Tetragonal SrCo4Ge6 from first principles

The starting structure is a calculated one from the Open Quantum Materials Database.

Method
We optimised the atoms and lattice with plane-wave r2SCAN in our DFT code, keeping the symmetry. We then ran the hybrid HSE06 (our DFT code) on the result. For comparison we relaxed it with PBEsol (our DFT code) and the machine-learned potential SevenNet-0.

Computing times, on virtual CPUs of a shared AMD EPYC server
Method | k-points | One run
r2SCAN (our DFT code) | 7×7×7 | 92 s on 1 CPU
r2SCAN (GPAW) | 7×7×7 | not given
PBEsol (our DFT code) | 7×7×7 | 81 s on 1 CPU
r2SCAN (our DFT code, second run) | 7×7×7 | 1.8 min on 1 CPU
HSE06 (our DFT code) | 7×7×7 | 2.9 min on 12 CPUs
SevenNet-0 | n/a | under 1 s on 1 CPU
One run is the wall time to compute the 11-atom cell from scratch, at fixed geometry with those k-points, plus any analysis of its bands, orbitals and charges, which differs between methods.

The properties listed below are for a state with no moment on Co. HSE06 tends to make a metal's bands too wide and its moments too large, so a GGA is often nearer to measurement. The density of states is a broadened average over interpolated bands, and can be 20% or more from the value at the Fermi level itself.

Structure
{"space_group": "I-42m (No. 121)", "abc_angstrom": [6.317, 6.317, 8.528], "angles": [90, 90, 90], "sites": [["Co", "8i", 0.1665, 0.1665, 0.4117], ["Ge", "4c", 0, 0.5, 0], ["Ge", "8i", 0.3176, 0.3176, 0.1948], ["Sr", "2a", 0, 0, 0]]}

Properties
Property | Method and value
Formation energy (eV/atom) | r2SCAN gives −0.189, PBEsol gives −0.376, SevenNet-0 gives −0.337
Volume per atom (Å³) | r2SCAN gives 15.47, PBEsol gives 15.22, SevenNet-0 gives 16.01
Bulk modulus (GPa) | PBEsol gives 133, SevenNet-0 gives 108
Density of states within 0.4 eV of E_F (states/eV per atom) | r2SCAN gives 0.39, HSE06 gives 0.25, PBEsol gives 0.43
Shear modulus (GPa) | PBEsol gives 71, SevenNet-0 gives 29
Debye temperature from elasticity (K) | PBEsol gives 409, SevenNet-0 gives 270
Highest phonon at Γ (cm⁻¹) | PBEsol gives 342, SevenNet-0 gives 305

It has no band gap in r2SCAN, and the states at the Fermi level are mainly Co d. It has none in HSE06 either.

Stability
At 0 K, PBEsol finds no imaginary vibration at the zone centre.